Computed properties of Sc2Ni2Sn (Immm)

This crystal was built from Sc2Ni2Si (Immm) by replacing Si by Sn.

Method
Our DFT code relaxed the cell in r2SCAN, with our DFT code's soft PAW datasets, plane waves to 500 eV, Gaussian smearing of 0.1 eV. That geometry also served for optB88-vdW (VASP). A copy was also relaxed with PBEsol (our DFT code) and the machine-learned potential PET-OMat-S.

Computing times, on virtual CPUs of a shared AMD EPYC server
Method | k-points | One run
r2SCAN (our DFT code) | 13×13×13 | 1.8 min on 1 CPU
PBEsol (our DFT code) | 13×13×13 | 80 s on 1 CPU
optB88-vdW (VASP) | 13×13×13 | not given
PET-OMat-S | n/a | under 1 s on 1 CPU
One run is the wall time to compute the 5-atom cell from scratch, at fixed geometry with those k-points, plus any analysis of its bands, orbitals and charges, which differs between methods.

The properties listed below are for a state with no moment on Ni. The density of states is a broadened average over interpolated bands, and can be 20% or more from the value at the Fermi level itself.

Structure
{"space_group": "Immm (No. 71)", "abc_angstrom": [4.23, 5.335, 7.583], "angles": [90, 90, 90], "sites": [["Sn", "2b", 0.5, 0, 0], ["Sc", "4i", 0, 0, 0.2965], ["Ni", "4g", 0, 0.282, 0]]}

Stability
At 0 K, r2SCAN finds no imaginary vibration at the zone centre.

Properties
Property | r2SCAN | PBEsol | PET-OMat-S | optB88-vdW
Formation energy (eV/atom) | −0.589 | −0.614 | −0.578 | n/a
Volume per atom (Å³) | 17.11 | 16.73 | 17.39 | n/a
Bulk modulus (GPa) | n/a | 116 | 105 | n/a
Density of states at E_F (states/eV per atom) | 0.61 | 0.66 | n/a | 0.69
Shear modulus (GPa) | n/a | 33 | 33 | n/a
Debye temperature from elasticity (K) | n/a | 298 | 298 | n/a
Highest phonon at Γ (cm⁻¹) | 252 | 260 | 258 | n/a

It has no band gap in r2SCAN, and the states at the Fermi level are mainly Sc d and Ni d.